Relaxed structures: Au5Sb

One point defect at a time was put into Au5Sb: Sb vacancy; Au vacancy (next to 10 Au and 2 Sb); N interstitial. The perfect cell has 24 atoms. Its lattice was held, and the atoms relaxed.

A neutral Sb vacancy in Au5Sb (R32), 24-atom cell, relaxed in PBEsol (VASP):
{"group": "R32", "cell": {"a": 10.424, "c": 13.884}, "sites": [["Au", "6c", 0, 0, 0.3325], ["Au", "9e", 0, 0.1641, 0.5], ["Au", "9e", 0, 0.6616, 0.5], ["Au", "18f", 0.0104, 0.1675, 0.8344], ["Au", "18f", 0.0146, 0.5086, 0.6719], ["Sb", "9d", 0, 0.4923, 0]]}

A neutral Au vacancy (next to 10 Au and 2 Sb) in Au5Sb (R32), 24-atom cell, relaxed in PBEsol (VASP):
23
Lattice="0 -6.0181 -4.628 -5.2119 3.0091 -4.628 5.2119 3.0091 -4.628" pbc="T T T"
Au 0.967 -1.494 -11.575
Au 0.817 1.54 -11.575
Au 0.039 -0.003 -9.255
Sb 0.059 -2.85 -9.161
Au -2.608 -1.507 -9.206
Au 2.619 -1.502 -9.166
Au -0.01 2.956 -9.179
Au 0.937 -4.493 -6.954
Au -1.726 -3.036 -6.955
Au -1.661 0.017 -7.003
Au 3.423 -3.058 -6.93
Au 3.493 -0.024 -6.93
Au 0.816 1.447 -6.881
Au -1.75 3.031 -6.942
Au -0.008 -3.019 -4.718
Sb 2.439 -1.476 -4.723
Au -2.555 1.486 -4.705
Au 2.609 1.505 -4.678
Sb -2.604 -1.508 -4.628
Au -0.017 -0.035 -4.629
Sb -5.184 2.961 -4.628
Au 0.811 -1.584 -2.309
Au -1.742 0.062 -2.31

A neutral N interstitial in Au5Sb (R32), 24-atom cell, relaxed in PBEsol (VASP):
25
Lattice="0 -6.0181 -4.628 -5.2119 3.0091 -4.628 5.2119 3.0091 -4.628" pbc="T T T"
Au -1.773 -0.147 -11.588
Au -0.005 -0.045 -9.344
Sb 2.556 1.577 -9.251
Au -0.265 2.768 -9.275
Sb 5.086 -2.78 -9.19
Au -2.563 -1.524 -9.169
Sb 0.069 -3.089 -9.086
Au 2.562 -1.455 -9.087
N 0.878 4.473 -8.828
Au -4.392 -1.439 -6.963
Au -1.693 0.022 -6.955
Au 3.551 0.152 -7.019
Au -4.246 1.43 -7.007
Au 0.846 1.382 -6.958
Au 0.774 -1.456 -6.935
Au -1.753 3.001 -6.94
Au -1.92 -3.023 -6.83
Au 0.889 4.242 -6.712
Au -0.029 -2.954 -4.726
Sb 2.595 -1.594 -4.744
Au 2.571 1.486 -4.694
Au 0.037 -0.052 -4.569
Au -2.278 1.568 -4.606
Au -1.652 0.051 -2.243
Au 0.975 1.375 -2.239
